Relaxed structures: Cd3Hg2Se3Te2

In Cd3Hg2Se3Te2, every Cd atom was replaced by Be, Mg or Pb. Each began in the structure of Cd3Hg2Se3Te2, and the atoms and the lattice relaxed within its symmetry.

Cd3Hg2Se3Te2 (Cm), relaxed in PBEsol:
{"group": "Cm", "cell": {"a": 22.984, "b": 4.431, "c": 6.245, "beta": 105.71}, "sites": [["Cd", "2a", 0.2008, 0, 0.1843], ["Cd", "2a", 0.2945, 0.5, 0.7811], ["Cd", "2a", 0.3932, 0, 0.4137], ["Hg", "2a", 0.0062, 0, 0.0275], ["Hg", "2a", 0.1045, 0.5, 0.593], ["Se", "2a", 0.1069, 0, 0.3553], ["Se", "2a", 0.2008, 0.5, 0.9503], ["Se", "2a", 0.294, 0, 0.5459], ["Te", "2a", 0.0021, 0.5, 0.7514], ["Te", "2a", 0.3971, 0.5, 0.1474]]}

Cd3Hg2Se3Te2 (Cm), relaxed in HSE06:
{"group": "Cm", "cell": {"a": 23.206, "b": 4.472, "c": 6.302, "beta": 105.71}, "sites": [["Cd", "2a", 0.1065, 0.5, 0.5878], ["Cd", "2a", 0.2055, 0, 0.2188], ["Cd", "2a", 0.2996, 0.5, 0.8146], ["Hg", "2a", 0.3958, 0, 0.4057], ["Hg", "2a", 0.4937, 0.5, 0.9736], ["Se", "2a", 0.2057, 0.5, 0.4549], ["Se", "2a", 0.2993, 0, 0.0503], ["Se", "2a", 0.3935, 0.5, 0.6438], ["Te", "2a", 0.1026, 0, 0.8532], ["Te", "2a", 0.4977, 0, 0.2472]]}

Cd3Hg2Se3Te2 (Cm), relaxed in HISS+SOC:
{"group": "Cm", "cell": {"a": 23.025, "b": 4.437, "c": 6.254, "beta": 105.73}, "sites": [["Cd", "2a", 0.106, 0.5, 0.5862], ["Cd", "2a", 0.2056, 0, 0.2196], ["Cd", "2a", 0.3001, 0.5, 0.8154], ["Hg", "2a", 0.3958, 0, 0.4063], ["Hg", "2a", 0.4938, 0.5, 0.9733], ["Se", "2a", 0.2058, 0.5, 0.4559], ["Se", "2a", 0.2997, 0, 0.0515], ["Se", "2a", 0.3939, 0.5, 0.643], ["Te", "2a", 0.1023, 0, 0.8534], ["Te", "2a", 0.497, 0, 0.2452]]}

Be3Hg2Se3Te2 (Cm), relaxed in PBEsol:
{"group": "Cm", "cell": {"a": 21.186, "b": 3.976, "c": 5.636, "beta": 104.58}, "sites": [["Be", "2a", 0.1193, 0.5, 0.5999], ["Be", "2a", 0.2071, 0, 0.2156], ["Be", "2a", 0.2874, 0.5, 0.7942], ["Hg", "2a", 0.388, 0, 0.3844], ["Hg", "2a", 0.4985, 0.5, 0.964], ["Se", "2a", 0.206, 0.5, 0.4378], ["Se", "2a", 0.2849, 0, 0.01], ["Se", "2a", 0.3798, 0.5, 0.6834], ["Te", "2a", 0.0118, 0.5, 0.3143], ["Te", "2a", 0.1171, 0, 0.8465]]}

Be3Hg2Se3Te2 (Cm), relaxed in r2SCAN:
{"group": "Cm", "cell": {"a": 21.4, "b": 4.009, "c": 5.676, "beta": 104.5}, "sites": [["Be", "2a", 0.1191, 0.5, 0.6005], ["Be", "2a", 0.2071, 0, 0.2149], ["Be", "2a", 0.2878, 0.5, 0.794], ["Hg", "2a", 0.3887, 0, 0.3833], ["Hg", "2a", 0.4982, 0.5, 0.9617], ["Se", "2a", 0.2058, 0.5, 0.4398], ["Se", "2a", 0.285, 0, 0.0123], ["Se", "2a", 0.3796, 0.5, 0.6833], ["Te", "2a", 0.0118, 0.5, 0.3128], ["Te", "2a", 0.1169, 0, 0.8474]]}

Be3Hg2Se3Te2 (Cm), relaxed in HSE06:
{"group": "Cm", "cell": {"a": 21.311, "b": 4.001, "c": 5.673, "beta": 104.59}, "sites": [["Be", "2a", 0.1191, 0.5, 0.5999], ["Be", "2a", 0.2069, 0, 0.2129], ["Be", "2a", 0.2876, 0.5, 0.7928], ["Hg", "2a", 0.3881, 0, 0.3858], ["Hg", "2a", 0.4989, 0.5, 0.9657], ["Se", "2a", 0.2057, 0.5, 0.4384], ["Se", "2a", 0.2852, 0, 0.0114], ["Se", "2a", 0.38, 0.5, 0.6837], ["Te", "2a", 0.0117, 0.5, 0.3136], ["Te", "2a", 0.1168, 0, 0.8457]]}

Be3Hg2Se3Te2 (Cm), relaxed in HISS+SOC:
{"group": "Cm", "cell": {"a": 21.172, "b": 3.992, "c": 5.652, "beta": 104.68}, "sites": [["Be", "2a", 0.2117, 0, 0.2062], ["Be", "2a", 0.293, 0.5, 0.7871], ["Be", "2a", 0.3815, 0, 0.4012], ["Hg", "2a", 0.0011, 0, 0.0329], ["Hg", "2a", 0.1118, 0.5, 0.6121], ["Se", "2a", 0.1193, 0, 0.318], ["Se", "2a", 0.214, 0.5, 0.9867], ["Se", "2a", 0.2943, 0, 0.561], ["Te", "2a", 0.3839, 0.5, 0.1548], ["Te", "2a", 0.4893, 0, 0.6902]]}

Mg3Hg2Se3Te2 (Cm), relaxed in PBEsol:
{"group": "Cm", "cell": {"a": 22.68, "b": 4.397, "c": 6.162, "beta": 105.61}, "sites": [["Hg", "2a", 0.3931, 0, 0.4026], ["Hg", "2a", 0.4945, 0.5, 0.9714], ["Mg", "2a", 0.1091, 0.5, 0.5883], ["Mg", "2a", 0.2077, 0, 0.2276], ["Mg", "2a", 0.298, 0.5, 0.8148], ["Se", "2a", 0.2069, 0.5, 0.4529], ["Se", "2a", 0.2959, 0, 0.0381], ["Se", "2a", 0.391, 0.5, 0.6467], ["Te", "2a", 0.1055, 0, 0.854], ["Te", "2a", 0.4983, 0, 0.2535]]}

Mg3Hg2Se3Te2 (Cm), relaxed in r2SCAN:
{"group": "Cm", "cell": {"a": 22.834, "b": 4.411, "c": 6.192, "beta": 105.52}, "sites": [["Hg", "2a", 0.3937, 0, 0.4018], ["Hg", "2a", 0.4944, 0.5, 0.9679], ["Mg", "2a", 0.1094, 0.5, 0.589], ["Mg", "2a", 0.2079, 0, 0.2281], ["Mg", "2a", 0.2973, 0.5, 0.8145], ["Se", "2a", 0.2066, 0.5, 0.4532], ["Se", "2a", 0.2954, 0, 0.0378], ["Se", "2a", 0.3899, 0.5, 0.6484], ["Te", "2a", 0.1062, 0, 0.8542], ["Te", "2a", 0.4991, 0, 0.2551]]}

Mg3Hg2Se3Te2 (Cm), relaxed in HSE06:
{"group": "Cm", "cell": {"a": 22.819, "b": 4.407, "c": 6.204, "beta": 105.57}, "sites": [["Hg", "2a", 0.0054, 0, 0.029], ["Hg", "2a", 0.1066, 0.5, 0.5981], ["Mg", "2a", 0.2024, 0, 0.1867], ["Mg", "2a", 0.2924, 0.5, 0.7738], ["Mg", "2a", 0.3908, 0, 0.4111], ["Se", "2a", 0.1093, 0, 0.3517], ["Se", "2a", 0.2042, 0.5, 0.9613], ["Se", "2a", 0.2935, 0, 0.5472], ["Te", "2a", 0.0011, 0.5, 0.7449], ["Te", "2a", 0.3943, 0.5, 0.1463]]}

Mg3Hg2Se3Te2 (Cm), relaxed in HISS+SOC:
{"group": "Cm", "cell": {"a": 22.692, "b": 4.383, "c": 6.171, "beta": 105.63}, "sites": [["Hg", "2a", 0.3935, 0, 0.4025], ["Hg", "2a", 0.4945, 0.5, 0.9708], ["Mg", "2a", 0.1086, 0.5, 0.5876], ["Mg", "2a", 0.2077, 0, 0.227], ["Mg", "2a", 0.2985, 0.5, 0.8144], ["Se", "2a", 0.2066, 0.5, 0.4545], ["Se", "2a", 0.2964, 0, 0.0408], ["Se", "2a", 0.3913, 0.5, 0.6464], ["Te", "2a", 0.105, 0, 0.8541], ["Te", "2a", 0.498, 0, 0.2519]]}

Pb3Hg2Se3Te2 (Cm), unstable to distortion according to a learned potential, relaxed in r2SCAN:
{"group": "Cm", "cell": {"a": 30.112, "b": 4.514, "c": 4.592, "beta": 98.49}, "sites": [["Hg", "2a", 0.3968, 0, 0.3848], ["Hg", "2a", 0.4956, 0.5, 0.0039], ["Pb", "2a", 0.1002, 0.5, 0.767], ["Pb", "2a", 0.2036, 0, 0.3116], ["Pb", "2a", 0.3068, 0.5, 0.9034], ["Se", "2a", 0.201, 0.5, 0.8894], ["Se", "2a", 0.3078, 0, 0.4867], ["Se", "2a", 0.4032, 0.5, 0.0788], ["Te", "2a", 0.0942, 0, 0.2829], ["Te", "2a", 0.4909, 0, 0.6415]]}

Pb3Hg2Se3Te2 (Cm), unstable to distortion according to a learned potential, relaxed in HSE06 (doubtful: it relaxed to a cell whose proportions differ from the given one's by over 8%):
{"group": "Cm", "cell": {"a": 29.937, "b": 4.51, "c": 4.661, "beta": 98.6}, "sites": [["Hg", "2a", 0.3964, 0, 0.3852], ["Hg", "2a", 0.4951, 0.5, 0.9958], ["Pb", "2a", 0.1, 0.5, 0.7586], ["Pb", "2a", 0.2029, 0, 0.3016], ["Pb", "2a", 0.3076, 0.5, 0.8999], ["Se", "2a", 0.2011, 0.5, 0.8919], ["Se", "2a", 0.3085, 0, 0.494], ["Se", "2a", 0.4041, 0.5, 0.0919], ["Te", "2a", 0.0937, 0, 0.2834], ["Te", "2a", 0.4907, 0, 0.6477]]}

Pb3Hg2Se3Te2 (Cm), unstable to distortion according to a learned potential, relaxed in HISS+SOC (doubtful: it relaxed to a cell whose proportions differ from the given one's by over 8%):
{"group": "Cm", "cell": {"a": 29.62, "b": 4.458, "c": 4.793, "beta": 99.2}, "sites": [["Hg", "2a", 0.3967, 0, 0.4007], ["Hg", "2a", 0.4928, 0.5, 0.9949], ["Pb", "2a", 0.0996, 0.5, 0.7257], ["Pb", "2a", 0.2016, 0, 0.2805], ["Pb", "2a", 0.3097, 0.5, 0.8918], ["Se", "2a", 0.2005, 0.5, 0.8953], ["Se", "2a", 0.3112, 0, 0.5087], ["Se", "2a", 0.4049, 0.5, 0.11], ["Te", "2a", 0.093, 0, 0.2823], ["Te", "2a", 0.49, 0, 0.6603]]}

Pb3Hg2Se3Te2 (Cm), held on the lattice of Cd3Hg2Se3Te2, relaxed in PBEsol:
{"group": "Cm", "cell": {"a": 22.984, "b": 4.431, "c": 6.245, "beta": 105.71}, "sites": [["Hg", "2a", 0.0063, 0, 0.9484], ["Hg", "2a", 0.3572, 0, 0.4211], ["Pb", "2a", 0.0972, 0.5, 0.4645], ["Pb", "2a", 0.195, 0, 0.3091], ["Pb", "2a", 0.349, 0.5, 0.955], ["Se", "2a", 0.2393, 0.5, 0.5821], ["Se", "2a", 0.2745, 0, 0.0442], ["Se", "2a", 0.4081, 0.5, 0.5798], ["Te", "2a", 0.1069, 0, 0.7946], ["Te", "2a", 0.4665, 0, 0.1512]]}

Pb3Hg2Se3Te2 (Cm), held on the lattice of Cd3Hg2Se3Te2, relaxed in r2SCAN:
{"group": "Cm", "cell": {"a": 23.198, "b": 4.473, "c": 6.295, "beta": 105.69}, "sites": [["Hg", "2a", 0.0058, 0, 0.9539], ["Hg", "2a", 0.3603, 0, 0.4251], ["Pb", "2a", 0.0962, 0.5, 0.4663], ["Pb", "2a", 0.1951, 0, 0.3064], ["Pb", "2a", 0.3451, 0.5, 0.9438], ["Se", "2a", 0.2398, 0.5, 0.5731], ["Se", "2a", 0.2762, 0, 0.0551], ["Se", "2a", 0.4092, 0.5, 0.5815], ["Te", "2a", 0.1045, 0, 0.7909], ["Te", "2a", 0.4678, 0, 0.1538]]}

Pb3Hg2Se3Te2 (Cm), held on the lattice of Cd3Hg2Se3Te2, relaxed in HSE06:
{"group": "Cm", "cell": {"a": 23.205, "b": 4.475, "c": 6.298, "beta": 105.7}, "sites": [["Hg", "2a", 0.005, 0, 0.9491], ["Hg", "2a", 0.3631, 0, 0.4169], ["Pb", "2a", 0.0963, 0.5, 0.4709], ["Pb", "2a", 0.1953, 0, 0.309], ["Pb", "2a", 0.3441, 0.5, 0.9422], ["Se", "2a", 0.2389, 0.5, 0.5747], ["Se", "2a", 0.2762, 0, 0.0584], ["Se", "2a", 0.4081, 0.5, 0.5837], ["Te", "2a", 0.1046, 0, 0.7937], ["Te", "2a", 0.4684, 0, 0.1514]]}

Pb3Hg2Se3Te2 (Cm), held on the lattice of Cd3Hg2Se3Te2, relaxed in HISS+SOC:
{"group": "Cm", "cell": {"a": 23.024, "b": 4.439, "c": 6.251, "beta": 105.72}, "sites": [["Hg", "2a", 0.005, 0, 0.9484], ["Hg", "2a", 0.3646, 0, 0.4181], ["Pb", "2a", 0.0948, 0.5, 0.4664], ["Pb", "2a", 0.1949, 0, 0.3129], ["Pb", "2a", 0.3425, 0.5, 0.9394], ["Se", "2a", 0.24, 0.5, 0.5758], ["Se", "2a", 0.2763, 0, 0.0651], ["Se", "2a", 0.4089, 0.5, 0.584], ["Te", "2a", 0.1039, 0, 0.7894], ["Te", "2a", 0.469, 0, 0.1506]]}
